Relaxed structures: Ta5Ti3C8

The amount of Si in Ta5Ti3C8 was varied, by putting it in place of one C atom (site 8 of 8) in cells of 48 and 16 atoms. In each cell the atoms and the lattice relaxed.

Ta5Ti3C8 (R3m), relaxed in PBEsol:
{"group": "R3m", "cell": {"a": 3.109, "c": 60.667}, "sites": [["C", "3a", 0, 0, 0.0629], ["C", "3a", 0, 0, 0.1859], ["C", "3a", 0, 0, 0.3132], ["C", "3a", 0, 0, 0.4382], ["C", "3a", 0, 0, 0.5615], ["C", "3a", 0, 0, 0.6888], ["C", "3a", 0, 0, 0.8121], ["C", "3a", 0, 0, 0.9374], ["Ta", "3a", 0, 0, 0.0013], ["Ta", "3a", 0, 0, 0.2495], ["Ta", "3a", 0, 0, 0.6252], ["Ta", "3a", 0, 0, 0.7506], ["Ta", "3a", 0, 0, 0.8734], ["Ti", "3a", 0, 0, 0.1255], ["Ti", "3a", 0, 0, 0.3758], ["Ti", "3a", 0, 0, 0.4987]]}

Si substituting for C (site 8 of 8) in Ta5Ti3C8 (R3m), 4.17% Si, relaxed in r2SCAN:
48
Lattice="0.0001 5.4505 0.0001 4.7205 2.7254 0.0001 -1.574 -0.9087 -20.5358" pbc="T T T"
Ta -1.471 -0.849 -20.337
Ta -0.109 1.875 -20.338
Ta 1.569 4.418 -20.338
C 0.026 0.015 -19.099
C 1.572 2.693 -19.098
C 3.119 5.465 -19.098
Ti 1.573 0.908 -17.873
Ti 0 3.634 -17.835
Ti 3.147 3.634 -17.835
C -0.005 1.819 -16.595
C 3.151 1.819 -16.595
C 1.573 4.537 -16.595
Ta 0.003 0.002 -15.326
Ta 1.574 2.722 -15.326
Ta 3.145 5.452 -15.326
C 1.573 0.908 -14.06
C 0 3.633 -14.059
C 3.146 3.634 -14.059
Ti -0.002 1.816 -12.786
Ti 3.146 1.816 -12.785
Ti 1.572 4.541 -12.786
C 0 0 -11.577
C 1.573 2.724 -11.576
C 3.146 5.451 -11.576
Ti 1.573 0.908 -10.357
Ti 0 3.633 -10.357
Ti 3.147 3.633 -10.357
C 0.001 1.817 -9.089
C 3.147 1.817 -9.09
C 1.574 4.543 -9.089
Ta -0.003 -0.002 -7.84
Ta 1.58 2.723 -7.839
Ta 3.149 5.457 -7.839
C 1.572 0.908 -6.534
C 0.002 3.633 -6.535
C 3.147 3.636 -6.535
Ta -0.001 1.816 -5.246
Ta 3.146 1.817 -5.201
Ta 1.572 4.541 -5.246
C -0.032 -0.018 -3.948
C 1.606 2.708 -3.948
C 3.148 5.487 -3.948
Ta 1.458 0.842 -2.685
Ta 0.121 3.568 -2.682
Ta 3.15 3.771 -2.682
Si 3.147 1.817 -1.253
C 0 1.817 -1.24
C 1.574 4.542 -1.24

Si substituting for C (site 8 of 8) in Ta5Ti3C8 (R3m), 4.17% Si, relaxed in PBEsol:
48
Lattice="0 5.4182 0 4.6923 2.7091 0 -1.5641 -0.903 -20.4042" pbc="T T T"
Ta -1.458 -0.842 -20.193
Ta -0.11 1.867 -20.194
Ta 1.562 4.389 -20.194
C 0.03 0.017 -18.96
C 1.564 2.673 -18.959
C 3.097 5.436 -18.959
Ti 1.564 0.903 -17.746
Ti 0 3.612 -17.715
Ti 3.128 3.612 -17.715
C -0.004 1.808 -16.488
C 3.132 1.808 -16.487
C 1.564 4.511 -16.488
Ta 0.002 0.001 -15.222
Ta 1.565 2.707 -15.222
Ta 3.126 5.42 -15.222
C 1.564 0.903 -13.958
C 0 3.612 -13.957
C 3.128 3.612 -13.957
Ti -0.002 1.806 -12.704
Ti 3.128 1.806 -12.703
Ti 1.563 4.514 -12.704
C 0 0 -11.506
C 1.564 2.708 -11.506
C 3.128 5.418 -11.506
Ti 1.564 0.903 -10.296
Ti 0 3.612 -10.296
Ti 3.128 3.612 -10.296
C 0.001 1.806 -9.05
C 1.565 4.516 -9.05
C 3.128 1.806 -9.05
Ta -0.001 -0.001 -7.802
Ta 1.569 2.708 -7.802
Ta 3.13 5.423 -7.802
C 1.563 0.902 -6.502
C 0.003 3.611 -6.503
C 3.129 3.615 -6.503
Ta -0.001 1.806 -5.214
Ta 3.128 1.806 -5.183
Ta 1.564 4.514 -5.214
C -0.034 -0.02 -3.925
C 1.599 2.69 -3.925
C 3.129 5.458 -3.925
Ta 1.449 0.837 -2.672
Ta 0.118 3.546 -2.67
Ta 3.13 3.748 -2.67
C 0 1.806 -1.228
Si 3.128 1.806 -1.237
C 1.564 4.515 -1.228

Si substituting for C (site 8 of 8) in Ta5Ti3C8 (R3m), 12.5% Si, relaxed in r2SCAN:
16
Lattice="1.5552 2.6936 0 -1.5552 2.6936 0 0 -1.7957 21.9382" pbc="T T T"
Ta 0 0 0.81
C 0 3.592 1.988
Ti 0 1.796 3.265
C 0 0 4.519
Ta 0 3.592 5.797
C 0 1.796 7.074
Ti 0 0 8.364
C 0 3.592 9.567
Ti 0 1.796 10.804
C 0 0 12.07
Ta 0 3.591 13.323
C 0 1.796 14.651
Ta 0 0 15.964
C 0 3.591 17.27
Ta 0 1.796 18.455
Si 0 0 20.616

Si substituting for C (site 8 of 8) in Ta5Ti3C8 (R3m), 12.5% Si, relaxed in PBEsol:
16
Lattice="1.5455 2.6769 0 -1.5455 2.6769 0 0 -1.7846 21.8219" pbc="T T T"
Ta 0 0 0.818
C 0 3.569 1.999
Ti 0 1.785 3.258
C 0 0 4.498
Ta 0 3.569 5.774
C 0 1.785 7.049
Ti 0 0 8.321
C 0 3.569 9.513
Ti 0 1.785 10.742
C 0 0 11.985
Ta 0 3.569 13.239
C 0 1.785 14.562
Ta 0 0 15.871
C 0 3.569 17.171
Ta 0 1.785 18.354
Si 0 0 20.51
